Hexagonal Ta6FeBi2 from first principles

This crystal was modelled from Zr6FeSb2 (P-62m) by replacing Zr by Ta, then replacing Sb by Bi.

How was it computed?
Our DFT code relaxed the cell in PBEsol, with our DFT code's soft PAW datasets, plane waves to 420 eV, Gaussian smearing of 0.1 eV. A copy was also relaxed with the hybrid HSE06 (our DFT code) and the machine-learned potential MACE-MPA-0.

Computing times, on virtual CPUs of a shared AMD EPYC server
Method | k-points | One run
PBEsol (our DFT code) | 5×5×9 | 45 s on 1 CPU
r2SCAN (our DFT code) | 5×5×9 | 45 s on 1 CPU
TM (VASP) | 5×5×9 | not given
HSE06 (our DFT code) | 5×5×9 | 1.7 min on 6 CPUs
MACE-MPA-0 | n/a | under 1 s on 1 CPU
PBEsol+DMFT (w2dynamics) | 12×6×6 | not given
One run is the wall time to compute the 9-atom cell from scratch, at fixed geometry with those k-points, plus any analysis of its bands, orbitals and charges, which differs between methods. DMFT's k-points and times are for primitive cells, which can have fewer atoms, and one run covers its bands and all the iterations of its loop.

A machine-learned potential finds that this structure, once disturbed, distorts and gains at least 15 meV per atom. The properties listed below are for a state with no moment on Fe. HSE06 tends to make a metal's bands too wide and its moments too large, so a GGA is often nearer to measurement. The density of states is a broadened average over interpolated bands, and can be 20% or more from the value at the Fermi level itself.

What does the calculation predict?
Formation energy (eV/atom): PBEsol gives 0.222, HSE06 gives 0.347, MACE-MPA-0 gives 0.226
Volume per atom (Å³): PBEsol gives 18.41, HSE06 gives 18.55, MACE-MPA-0 gives 18.59
Bulk modulus (GPa): MACE-MPA-0 gives 176
Density of states at E_F (states/eV per atom): PBEsol gives 0.67, HSE06 gives 0.48

It has no band gap in PBEsol, and the states at the Fermi level are mainly Ta d. It has none in HSE06 either. Dynamical mean-field theory (PBEsol+DMFT in w2dynamics; U = 6.6 eV and J = 0.82 eV on Fe d) describes the paramagnet at 600 K. Such results depend on U and J. The paramagnet is a Fermi liquid. It has a mass enhancement of 1.1 and no large unscreened d moment.

What is known of its stability?
At 0 K, PBEsol finds a vibration that is very soft or unstable. In PBEsol it is unstable against its elements.

Where are the atoms?
data_Ta6FeBi2
_symmetry_space_group_name_H-M 'P-62m'
_symmetry_Int_Tables_number 189
_cell_length_a 7.47
_cell_length_b 7.47
_cell_length_c 3.429
_cell_angle_alpha 90
_cell_angle_beta 90
_cell_angle_gamma 120
loop_
_atom_site_label
_atom_site_fract_x
_atom_site_fract_y
_atom_site_fract_z
Fe1 0 0 0
Ta1 0 0.6267 0
Ta2 0 0.2375 0.5
Bi1 0.3333 0.6667 0.5